Relaxed structures: Ni3AgZn4

In Ni3AgZn4, every Zn atom was replaced by Mg or Al. Each began in the structure of Ni3AgZn4, and the atoms and the lattice relaxed within its symmetry.

Ni3AgAl4 (Cmmm), held on the lattice of Ni3AgZn4, relaxed in PBEsol (VASP):
{"group": "Cmmm", "cell": {"a": 6.101, "b": 11.981, "c": 2.715}, "sites": [["Ag", "2b", 0, 0.5, 0], ["Al", "8q", 0.2209, 0.1343, 0.5], ["Ni", "2a", 0, 0, 0], ["Ni", "4i", 0, 0.2672, 0]]}
